Relaxed structures: GeSiO4

Biaxial strain was applied to GeSiO4 in the (001) plane. Positive strain is tensile. Indices refer to the conventional cell of the ordered crystal (P21). On the tetragonal axes of the simpler crystal in which Si and Ge aren't told apart, (001) is of the type {001}. The atoms and the rest of the lattice relaxed, so that the only stress is the imposed one.

GeSiO4 (P21), -1.6% biaxial strain in the (001) plane, relaxed in PBEsol (VASP):
{"group": "P2_1", "cell": {"a": 4.92, "b": 4.956, "c": 7.047, "beta": 90.13}, "sites": [["Ge", "2a", 0.0694, 0.688, 0.6285], ["O", "2a", 0.0223, 0.3424, 0.5858], ["O", "2a", 0.1066, 0.2853, 0.1684], ["O", "2a", 0.4111, 0.7437, 0.6822], ["O", "2a", 0.487, 0.6243, 0.0558], ["Si", "2a", 0.4294, 0.3163, 0.121]]}

GeSiO4 (P21), -0.8% biaxial strain in the (001) plane, relaxed in PBEsol (VASP):
{"group": "P2_1", "cell": {"a": 4.959, "b": 4.997, "c": 7.04, "beta": 90.17}, "sites": [["Ge", "2a", 0.0675, 0.6903, 0.6281], ["O", "2a", 0.0219, 0.3473, 0.5853], ["O", "2a", 0.1115, 0.2856, 0.1703], ["O", "2a", 0.4063, 0.7456, 0.6825], ["O", "2a", 0.4884, 0.6177, 0.053], ["Si", "2a", 0.4315, 0.3135, 0.1214]]}

GeSiO4 (P21), +0.8% biaxial strain in the (001) plane, relaxed in PBEsol (VASP):
{"group": "P2_1", "cell": {"a": 5.039, "b": 5.077, "c": 7.033, "beta": 90.26}, "sites": [["Ge", "2a", 0.0626, 0.6947, 0.6274], ["O", "2a", 0.0209, 0.3568, 0.5843], ["O", "2a", 0.1224, 0.2865, 0.1748], ["O", "2a", 0.3954, 0.7499, 0.6836], ["O", "2a", 0.4916, 0.6041, 0.0468], ["Si", "2a", 0.4364, 0.308, 0.1223]]}

GeSiO4 (P21), +1.6% biaxial strain in the (001) plane, relaxed in PBEsol (VASP):
{"group": "P2_1", "cell": {"a": 5.079, "b": 5.118, "c": 7.03, "beta": 90.29}, "sites": [["Ge", "2a", 0.0603, 0.6974, 0.627], ["O", "2a", 0.0204, 0.362, 0.5837], ["O", "2a", 0.1276, 0.287, 0.1771], ["O", "2a", 0.3902, 0.7522, 0.6841], ["O", "2a", 0.4933, 0.5964, 0.043], ["Si", "2a", 0.4387, 0.3049, 0.1227]]}

GeSiO4 (P21), +1.6% biaxial strain in the (001) plane, other dimensions held, relaxed in PBEsol (VASP):
{"group": "P2_1", "cell": {"a": 5.079, "b": 5.118, "c": 7.036, "beta": 90.22}, "sites": [["Ge", "2a", 0.0604, 0.6975, 0.627], ["O", "2a", 0.02, 0.3622, 0.5835], ["O", "2a", 0.1277, 0.2871, 0.1773], ["O", "2a", 0.3902, 0.7519, 0.6844], ["O", "2a", 0.4935, 0.5964, 0.043], ["Si", "2a", 0.4389, 0.3048, 0.1227]]}
